Trigonal LiLaF4 from first principles

LiLaF4 was modelled from KLaF4 (R-3m; itself made from SrF2 by substitution) by replacing K by Na, then replacing Na by Li.

How was it computed?
The geometry is from PBEsol (Quantum ESPRESSO, 50 Ry cutoff) under symmetry constraints. Single-point runs followed with the hybrid HSE06 (Quantum ESPRESSO). Values from the machine-learned potential PET-MAD-S 1.6 follow a separate relaxation.

Computing times, on virtual CPUs of a shared Intel Xeon server
Method | k-points | One run
PBEsol (Quantum ESPRESSO) | 7×7×7 | 2.4 min on 1 CPU
HSE06 (Quantum ESPRESSO) | 4×4×4 | 15 min on 16 CPUs
PET-MAD-S 1.6 | n/a | 1.1 s on 1 CPU
One run is the wall time to compute the 6-atom cell from scratch, at fixed geometry with those k-points, plus any analysis of its bands, orbitals and charges, which differs between methods.

A machine-learned potential finds that this structure, once disturbed, distorts and gains at least 84 meV per atom.

Where are the atoms?
The crystal is trigonal (R-3m). Its primitive cell in extended XYZ format, in Å:
6
Lattice="2.0729 3.5904 0 -2.0729 3.5904 0 0 -2.3936 5.6008" pbc="T T T"
F 0 0 2.218
F 0 2.394 0.671
F 0 2.394 4.93
F 0 4.787 3.383
Li 0 2.394 2.8
La 0 0 0

Li has 8 F at 2.13 to 2.46 Å; La has 8 F at 2.22 to 2.49 Å.

What does the calculation predict?
Band gap (eV): PBEsol gives 6.07, HSE06 gives 8.42
Formation energy (eV/atom): PBEsol gives −3.585, PET-MAD-S 1.6 gives −3.864
Volume per atom (Å³): PBEsol gives 13.90, PET-MAD-S 1.6 gives 13.64
Bulk modulus (GPa): PBEsol gives 45, PET-MAD-S 1.6 gives 44
Long-wavelength refractive index: PBEsol gives 1.56
Shear modulus (GPa): PBEsol gives 20, PET-MAD-S 1.6 gives 16

In PBEsol the valence edge is mainly F p; the conduction edge is mainly La f. r2SCAN in the program VASP has no result, as it relaxes the crystal to another structure.

What is known of its stability?
At 0 K, PBEsol finds it unstable, with imaginary vibration at the zone centre (down to 208i cm⁻¹).